Relaxed structures: YAlO3

A uniaxial stress strained YAlO3 along [0001]. Positive strain is tensile. The atoms and the rest of the lattice relaxed, so that the only stress is the imposed one.

YAlO3 (R32), relaxed in SCAN (VASP):
{"group": "R32", "cell": {"a": 5.341, "c": 13.73}, "sites": [["Al", "6c", 0, 0, 0.1019], ["O", "9d", 0, 0.7375, 0], ["O", "9e", 0, 0.3454, 0.5], ["Y", "6c", 0, 0, 0.3889]]}

YAlO3 (R32), -1% uniaxial strain along [0001], relaxed in PBEsol (VASP):
{"group": "R32", "cell": {"a": 5.349, "c": 13.631}, "sites": [["Al", "6c", 0, 0, 0.1023], ["O", "9d", 0, 0.7367, 0], ["O", "9e", 0, 0.3421, 0.5], ["Y", "6c", 0, 0, 0.3882]]}

YAlO3 (R32), -1% uniaxial strain along [0001], relaxed in SCAN (VASP):
{"group": "R32", "cell": {"a": 5.355, "c": 13.593}, "sites": [["Al", "6c", 0, 0, 0.102], ["O", "9d", 0, 0.7381, 0], ["O", "9e", 0, 0.3449, 0.5], ["Y", "6c", 0, 0, 0.3878]]}

YAlO3 (R32), -2% uniaxial strain along [0001], relaxed in PBEsol (VASP):
{"group": "R32", "cell": {"a": 5.363, "c": 13.493}, "sites": [["Al", "6c", 0, 0, 0.1025], ["O", "9d", 0, 0.7373, 0], ["O", "9e", 0, 0.3417, 0.5], ["Y", "6c", 0, 0, 0.387]]}

YAlO3 (R32), -2% uniaxial strain along [0001], relaxed in SCAN (VASP):
{"group": "R32", "cell": {"a": 5.369, "c": 13.456}, "sites": [["Al", "6c", 0, 0, 0.1022], ["O", "9d", 0, 0.7387, 0], ["O", "9e", 0, 0.3444, 0.5], ["Y", "6c", 0, 0, 0.3865]]}

YAlO3 (R32), -3% uniaxial strain along [0001], relaxed in PBEsol (VASP):
{"group": "R32", "cell": {"a": 5.377, "c": 13.355}, "sites": [["Al", "6c", 0, 0, 0.1027], ["O", "9d", 0, 0.7378, 0], ["O", "9e", 0, 0.3413, 0.5], ["Y", "6c", 0, 0, 0.3858]]}

YAlO3 (R32), -3% uniaxial strain along [0001], relaxed in SCAN (VASP):
{"group": "R32", "cell": {"a": 5.383, "c": 13.319}, "sites": [["Al", "6c", 0, 0, 0.1024], ["O", "9d", 0, 0.7392, 0], ["O", "9e", 0, 0.344, 0.5], ["Y", "6c", 0, 0, 0.3853]]}

YAlO3 (R32), -3% uniaxial strain along [0001], other dimensions held, relaxed in PBEsol (VASP):
{"group": "R32", "cell": {"a": 5.335, "c": 13.355}, "sites": [["Al", "6c", 0, 0, 0.1029], ["O", "9d", 0, 0.7376, 0], ["O", "9e", 0, 0.3421, 0.5], ["Y", "6c", 0, 0, 0.3864]]}

YAlO3 (R32), -3% uniaxial strain along [0001], other dimensions held, relaxed in SCAN (VASP):
{"group": "R32", "cell": {"a": 5.341, "c": 13.319}, "sites": [["Al", "6c", 0, 0, 0.1026], ["O", "9d", 0, 0.739, 0], ["O", "9e", 0, 0.3449, 0.5], ["Y", "6c", 0, 0, 0.3859]]}
